Hexagonal KTaSe2 from first principles

KTaSe2 was modelled from KNbSe2 (P63/mmc) by replacing Nb by Ta.

How was it computed?
Structure relaxed by r2SCAN in our DFT code. Also run on that structure: G0W0@PBEsol (VASP). Relaxed separately: PBEsol (VASP) and the machine-learned potential MACE-MPA-0.

Computing times, on virtual CPUs of a shared Intel Xeon server
Method | k-points | One run
r2SCAN (our DFT code) | 8×8×2 | 82 s on 1 CPU
r2SCAN (VASP) | 8×8×2 | not given
PBEsol (VASP) | 8×8×2 | not given
MS2 (GPAW) | 8×8×2 | not given
revPBE0 (VASP) | 4×4×1 | not given
HSE06 (VASP) | 4×4×1 | not given
G0W0@PBEsol (VASP) | 6×6×1 | not given
MACE-MPA-0 | n/a | under 1 s on 1 CPU
One run is the wall time to compute the 8-atom cell from scratch, at fixed geometry with those k-points, plus any analysis of its bands, orbitals and charges, which differs between methods. Semilocal runs correct the energies, forces and stresses of revPBE0 (VASP) and HSE06 (VASP) for a coarse k-mesh, and a single run's time leaves them out.

The G0W0@PBEsol gap is rough, as its basis and k-mesh aren't fully converged.

What does the calculation predict?
Property | r2SCAN | G0W0@PBEsol | PBEsol | MACE-MPA-0
Band gap (eV) | 0.86 | 0.98 | 0.67 | n/a
Formation energy (eV/atom) | −1.079 | n/a | −0.957 | −0.898
Volume per atom (Å³) | 22.62 | n/a | 22.05 | 23.02
Bulk modulus (GPa) | 67 | n/a | 66 | 60
Harmonic-mean electron mass (m_e) | 0.703 | n/a | n/a | n/a
Harmonic-mean hole mass (m_e) | 0.54 | n/a | n/a | n/a
Shear modulus (GPa) | 44 | n/a | 43 | 35
Debye temperature from elasticity (K) | 293 | n/a | 289 | 263

In r2SCAN the gap is indirect; the valence edge is mainly Ta d. revPBE0 typically makes a semiconductor's gap 0.6 eV too wide. The hybrid revPBE0 in the program VASP disagrees on the band gap, giving 1.77 eV. QSGW in the program VASP has no result, as its cycles of GW didn't settle.

What is known of its stability?
At 0 K, PBEsol finds no imaginary vibration at the zone centre.

Where are the atoms?
The crystal is hexagonal (P63/mmc). Its primitive cell in fractional coordinates:
a, b, c = 3.584, 3.584, 16.271 Å; α, β, γ = 90°, 90°, 120°
K 0 0 0.5
K 0 0 0
Se 0.6667 0.3333 0.6503
Se 0.6667 0.3333 0.8497
Se 0.3333 0.6667 0.1503
Se 0.3333 0.6667 0.3497
Ta 0 0 0.75
Ta 0 0 0.25